Relaxed structures: Fe3CoNi2

Hydrostatic pressure was applied to Fe3CoNi2. The atoms and the lattice relaxed at each pressure.

Fe3CoNi2 (Pmmm), at 2.5 GPa, spin-polarized, relaxed in PBE:
{"group": "Pmmm", "cell": {"a": 2.506, "b": 3.534, "c": 7.579}, "sites": [["Co", "1h", 0.5, 0.5, 0.5], ["Fe", "1a", 0, 0, 0], ["Fe", "2q", 0, 0, 0.3337], ["Ni", "2t", 0.5, 0.5, 0.1661]]}

Fe3CoNi2 (Pmmm), at 5 GPa, spin-polarized, relaxed in PBE:
{"group": "Pmmm", "cell": {"a": 2.495, "b": 3.523, "c": 7.543}, "sites": [["Co", "1h", 0.5, 0.5, 0.5], ["Fe", "1a", 0, 0, 0], ["Fe", "2q", 0, 0, 0.3338], ["Ni", "2t", 0.5, 0.5, 0.1662]]}

Fe3CoNi2 (Pmmm), at 7.5 GPa, spin-polarized, relaxed in PBE:
{"group": "Pmmm", "cell": {"a": 2.484, "b": 3.514, "c": 7.506}, "sites": [["Co", "1h", 0.5, 0.5, 0.5], ["Fe", "1a", 0, 0, 0], ["Fe", "2q", 0, 0, 0.3338], ["Ni", "2t", 0.5, 0.5, 0.1662]]}
